SbPS4 (C2221)

The starting structure is a calculated one from the Alexandria database (agm005926473).

Our DFT code relaxed the cell in HSE06, with our DFT code's soft PAW datasets, plane waves to 420 eV, Gaussian smearing of 0.02 eV. That geometry also served for the hybrid HISS+SOC (our DFT code). A copy was also relaxed with r2SCAN (our DFT code).

Computing times, on virtual CPUs of a shared AMD EPYC server
Method | k-points | One run
HSE06 (our DFT code) | 4×4×3 | 72 s on 2 CPUs
HSE06 (VASP) | 4×4×3 | not given
r2SCAN (our DFT code) | 4×4×3 | 37 s on 1 CPU
SCAN (VASP) | 4×4×3 | not given
TASK (VASP) | 4×4×3 | not given
HISS+SOC (our DFT code) | 3×3×1 | 1.9 min on 2 CPUs
One run is the wall time to compute the 12-atom cell from scratch, at fixed geometry with those k-points, plus any analysis of its bands, orbitals and charges, which differs between methods.

The formation energy's elemental references include orthorhombic P and the S8 molecule. HISS is a doubly range-separated hybrid on PBE, with exact exchange only at middle range.

Property | Method and value
Band gap (eV) | HSE06 gives 2.71, r2SCAN gives 2.11, HISS+SOC gives 2.99
Formation energy (eV/atom) | HSE06 gives −0.211, r2SCAN gives −0.264
Volume per atom (Å³) | HSE06 gives 26.76, r2SCAN gives 26.53
Harmonic-mean electron mass (m_e) | r2SCAN gives 0.600
Harmonic-mean hole mass (m_e) | r2SCAN gives 0.94

In HSE06 the gap is indirect; the conduction edge is mainly Sb p and S p. Local-orbital LDA in the program CP2K disagrees on the volume per atom, giving 24.11 Å³. The machine-learned potential SevenNet-l3i5+D3(BJ) disagrees on the volume per atom, giving 24.45 Å³.

At 0 K, PBEsol in our DFT code finds a vibration that is very soft or unstable.

The crystal is orthorhombic (C2221). Its primitive cell in extended XYZ format, in Å:
12
Lattice="3.4796 -4.644 0 3.4796 4.644 0 0 0 9.9376" pbc="T T T"
P 3.48 -2.441 7.453
P 3.48 2.441 2.484
S 3.604 -1.376 5.676
S 3.356 1.376 0.707
S 3.604 1.376 4.262
S 3.356 -1.376 9.23
S 1.744 1.201 7.426
S 5.216 -1.201 2.457
S 1.744 -1.201 2.512
S 5.216 1.201 7.481
Sb 1.616 0 4.969
Sb 5.343 0 0

Sb has 4 S at 2.52 to 2.74 Å; P has 4 S at 2.01 to 2.08 Å.